Relaxed structures: SrIrO4

In SrIrO4, a fraction x of the Ir atoms was replaced by Rh. Every composition used one cell of 12 atoms with 2 of these sites, and the atoms and the lattice relaxed.

SrIrO4 (C2/c), relaxed in PBEsol (VASP):
{"group": "C2/c", "cell": {"a": 5.342, "b": 13.019, "c": 5.094, "beta": 90.69}, "sites": [["Ir", "4e", 0, 0.4321, 0.75], ["O", "8f", 0.1853, 0.4559, 0.0731], ["O", "8f", 0.2342, 0.3321, 0.6581], ["Sr", "4e", 0, 0.1679, 0.75]]}

Sr2IrRhO8 (C2), relaxed in PBEsol (VASP):
{"group": "C2", "cell": {"a": 5.367, "b": 12.93, "c": 5.04, "beta": 90.92}, "sites": [["Ir", "2a", 0, 0.5672, 0], ["O", "4c", 0.1843, 0.5447, 0.3231], ["O", "4c", 0.1855, 0.4565, 0.8249], ["O", "4c", 0.2327, 0.6673, 0.9108], ["O", "4c", 0.2344, 0.3309, 0.4104], ["Rh", "2b", 0, 0.4305, 0.5], ["Sr", "2a", 0, 0.8347, 0], ["Sr", "2b", 0, 0.1688, 0.5]]}

SrRhO4 (C2/c), spin-polarized, relaxed in PBEsol (VASP) (doubtful):
{"group": "C2/c", "cell": {"a": 5.423, "b": 12.907, "c": 4.941, "beta": 92.05}, "sites": [["O", "8f", 0.1845, 0.456, 0.0791], ["O", "8f", 0.2316, 0.3314, 0.6656], ["Rh", "4e", 0, 0.4304, 0.75], ["Sr", "4e", 0, 0.1663, 0.75]]}
